Relaxed structures: Ga2O3

Biaxial strain was applied to Ga2O3 in the (001) plane. Positive strain is tensile. The atoms and the rest of the lattice relaxed, so that the only stress is the imposed one.

Ga2O3 (Pbcn), -2.4% biaxial strain in the (001) plane, relaxed in PBEsol (VASP):
{"group": "Pbcn", "cell": {"a": 7.189, "b": 4.897, "c": 5.223}, "sites": [["Ga", "8d", 0.1135, 0.2464, 0.5311], ["O", "4c", 0, 0.0484, 0.25], ["O", "8d", 0.1529, 0.3922, 0.898]]}

Ga2O3 (Pbcn), -1.2% biaxial strain in the (001) plane, relaxed in PBEsol (VASP):
{"group": "Pbcn", "cell": {"a": 7.278, "b": 4.958, "c": 5.173}, "sites": [["Ga", "8d", 0.1138, 0.247, 0.5296], ["O", "4c", 0, 0.0473, 0.25], ["O", "8d", 0.1531, 0.3921, 0.8978]]}

Ga2O3 (Pbcn), +1.2% biaxial strain in the (001) plane, relaxed in PBEsol (VASP):
{"group": "Pbcn", "cell": {"a": 7.455, "b": 5.078, "c": 5.077}, "sites": [["Ga", "8d", 0.1147, 0.2478, 0.5268], ["O", "4c", 0, 0.0469, 0.25], ["O", "8d", 0.1536, 0.3918, 0.8962]]}

Ga2O3 (Pbcn), +2.4% biaxial strain in the (001) plane, relaxed in PBEsol (VASP):
{"group": "Pbcn", "cell": {"a": 7.543, "b": 5.138, "c": 5.031}, "sites": [["Ga", "8d", 0.1153, 0.2482, 0.5254], ["O", "4c", 0, 0.0479, 0.25], ["O", "8d", 0.154, 0.3914, 0.8947]]}

Ga2O3 (Pbcn), +2.4% biaxial strain in the (001) plane, other dimensions held, relaxed in PBEsol (VASP):
{"group": "Pbcn", "cell": {"a": 7.543, "b": 5.138, "c": 5.124}, "sites": [["Ga", "8d", 0.1143, 0.248, 0.5258], ["O", "4c", 0, 0.0466, 0.25], ["O", "8d", 0.1536, 0.3919, 0.8958]]}
